Relaxed structures: W3MoO12

In W3MoO12, every O atom was replaced by S or Se. Each began in the structure of W3MoO12, and the atoms and the lattice relaxed within its symmetry.

W3MoSe12 (P4), unstable to distortion according to a learned potential, relaxed in PBEsol:
{"group": "P4", "cell": {"a": 6.163, "c": 11.916}, "sites": [["Mo", "1b", 0.5, 0.5, 0.3057], ["Se", "1a", 0, 0, 0.0078], ["Se", "1a", 0, 0, 0.5066], ["Se", "1b", 0.5, 0.5, 0.4929], ["Se", "1b", 0.5, 0.5, 0.9916], ["Se", "4d", 0.1454, 0.6463, 0.2511], ["Se", "4d", 0.1467, 0.3533, 0.7492], ["W", "1a", 0, 0, 0.1961], ["W", "1a", 0, 0, 0.6949], ["W", "1b", 0.5, 0.5, 0.8034]]}
